Relaxed structures: MgCN2

A uniaxial stress strained MgCN2 along [1-100]. Positive strain is tensile. Indices refer to the conventional cell of the ordered crystal (P63/mmc). The atoms and the rest of the lattice relaxed, so that the only stress is the imposed one.

MgCN2 (P63/mmc), -1.2% uniaxial strain along [1-100], relaxed in HSE06 (VASP):
{"group": "Cmcm", "cell": {"a": 3.279, "b": 5.593, "c": 9.419}, "sites": [["C", "4c", 0, 0.3334, 0.75], ["Mg", "4a", 0, 0, 0], ["N", "8f", 0, 0.3336, 0.6203]]}

MgCN2 (P63/mmc), -1.2% uniaxial strain along [1-100], relaxed in PBEsol (Quantum ESPRESSO):
{"group": "Cmcm", "cell": {"a": 3.268, "b": 5.575, "c": 9.457}, "sites": [["C", "4c", 0, 0.3336, 0.75], ["Mg", "4a", 0, 0, 0], ["N", "8f", 0, 0.3338, 0.6199]]}

MgCN2 (P63/mmc), -1.2% uniaxial strain along [1-100], relaxed in r2SCAN (VASP):
{"group": "Cmcm", "cell": {"a": 3.264, "b": 5.568, "c": 9.435}, "sites": [["C", "4c", 0, 0.3335, 0.75], ["Mg", "4a", 0, 0, 0], ["N", "8f", 0, 0.3337, 0.6201]]}

MgCN2 (P63/mmc), -2.4% uniaxial strain along [1-100], relaxed in HSE06 (VASP):
{"group": "Cmcm", "cell": {"a": 3.291, "b": 5.525, "c": 9.431}, "sites": [["C", "4c", 0, 0.3337, 0.75], ["Mg", "4a", 0, 0, 0], ["N", "8f", 0, 0.3341, 0.6206]]}

MgCN2 (P63/mmc), -2.4% uniaxial strain along [1-100], relaxed in PBEsol (Quantum ESPRESSO):
{"group": "Cmcm", "cell": {"a": 3.28, "b": 5.507, "c": 9.47}, "sites": [["C", "4c", 0, 0.3341, 0.75], ["Mg", "4a", 0, 0, 0], ["N", "8f", 0, 0.3345, 0.6201]]}

MgCN2 (P63/mmc), -2.4% uniaxial strain along [1-100], relaxed in r2SCAN (VASP):
{"group": "Cmcm", "cell": {"a": 3.275, "b": 5.5, "c": 9.447}, "sites": [["C", "4c", 0, 0.3339, 0.75], ["Mg", "4a", 0, 0, 0], ["N", "8f", 0, 0.3343, 0.6203]]}

MgCN2 (P63/mmc), -3.6% uniaxial strain along [1-100], relaxed in HSE06 (VASP):
{"group": "Cmcm", "cell": {"a": 3.303, "b": 5.457, "c": 9.443}, "sites": [["C", "4c", 0, 0.3342, 0.75], ["Mg", "4a", 0, 0, 0], ["N", "8f", 0, 0.3348, 0.6208]]}

MgCN2 (P63/mmc), -3.6% uniaxial strain along [1-100], relaxed in PBEsol (Quantum ESPRESSO):
{"group": "Cmcm", "cell": {"a": 3.293, "b": 5.439, "c": 9.483}, "sites": [["C", "4c", 0, 0.3347, 0.75], ["Mg", "4a", 0, 0, 0], ["N", "8f", 0, 0.3353, 0.6203]]}

MgCN2 (P63/mmc), -3.6% uniaxial strain along [1-100], relaxed in r2SCAN (VASP):
{"group": "Cmcm", "cell": {"a": 3.288, "b": 5.433, "c": 9.459}, "sites": [["C", "4c", 0, 0.3345, 0.75], ["Mg", "4a", 0, 0, 0], ["N", "8f", 0, 0.3351, 0.6205]]}

MgCN2 (P63/mmc), -3.6% uniaxial strain along [1-100], other dimensions held, relaxed in HSE06 (VASP):
{"group": "Cmcm", "cell": {"a": 3.268, "b": 5.457, "c": 9.406}, "sites": [["C", "4c", 0, 0.3342, 0.75], ["Mg", "4a", 0, 0, 0], ["N", "8f", 0, 0.3347, 0.6204]]}

MgCN2 (P63/mmc), -3.6% uniaxial strain along [1-100], other dimensions held, relaxed in PBEsol (Quantum ESPRESSO):
{"group": "Cmcm", "cell": {"a": 3.258, "b": 5.439, "c": 9.444}, "sites": [["C", "4c", 0, 0.3346, 0.75], ["Mg", "4a", 0, 0, 0], ["N", "8f", 0, 0.3351, 0.62]]}

MgCN2 (P63/mmc), -3.6% uniaxial strain along [1-100], other dimensions held, relaxed in r2SCAN (VASP):
{"group": "Cmcm", "cell": {"a": 3.254, "b": 5.433, "c": 9.422}, "sites": [["C", "4c", 0, 0.3344, 0.75], ["Mg", "4a", 0, 0, 0], ["N", "8f", 0, 0.3349, 0.6202]]}
